Computed properties of TaTi5WCo5 (Imm2)

TaTi5WCo5 was modelled from Ti6WCo5 (Immm) by replacing 16.7% of the Ti by Ta in an ordered pattern.

Method
PBEsol: plane-wave DFT (VASP), gave the structure
MACE-MPA-0: machine-learned potential, relaxed for itself

Computing times, on virtual CPUs of a shared Intel Xeon server
Method | k-points | One run
PBEsol (VASP) | 7×7×7 | 3.6 min on 12 CPUs
MACE-MPA-0 | n/a | under 1 s on 1 CPU
One run is the wall time to compute the 12-atom cell from scratch, at fixed geometry with those k-points, plus any analysis of its bands, orbitals and charges, which differs between methods.

The density of states is a broadened average over interpolated bands, and can be 20% or more from the value at the Fermi level itself. Bulk TaTi5WCo5 was computed with parallel spins. At its relaxed geometry under PBEsol, one antiparallel start ends within 15 meV per magnetic atom, so the true order is left open.

Structure
The crystal is orthorhombic (Imm2). Its primitive cell in POSCAR format:
TaTi5WCo5
1.0
-4.2344 0 0
0 6.0059 0
2.1172 -3.0029 -6.2991
Ta Ti Co W
1 5 5 1
Direct
0 0.2593 0
0 0.7469 0
0.6699 0.9155 0.3398
0.3302 0.0827 0.6604
0.6698 0.4223 0.3396
0.3301 0.5757 0.6602
0.5 0.5039 0
0.831 0.8281 0.662
0.169 0.1661 0.338
0.1708 0.6715 0.3415
0.8292 0.33 0.6585
0.5 0.9979 0

Stability
At 0 K, MACE-MPA-0 finds no imaginary vibration in a supercell of 48 atoms.

Properties
Formation energy (eV/atom): PBEsol gives −0.306, MACE-MPA-0 gives −0.288
Spin moment per atom (μB): PBEsol gives 0.20
Volume per atom (Å³): PBEsol gives 13.35, MACE-MPA-0 gives 13.91
Bulk modulus (GPa): MACE-MPA-0 gives 185
Density of states within 0.4 eV of E_F (states/eV per atom): PBEsol gives 1.00

It has no band gap in PBEsol, and the states at the Fermi level are mainly Co d and Ti d. The force field EAM disagrees on the bulk modulus, giving 136 GPa.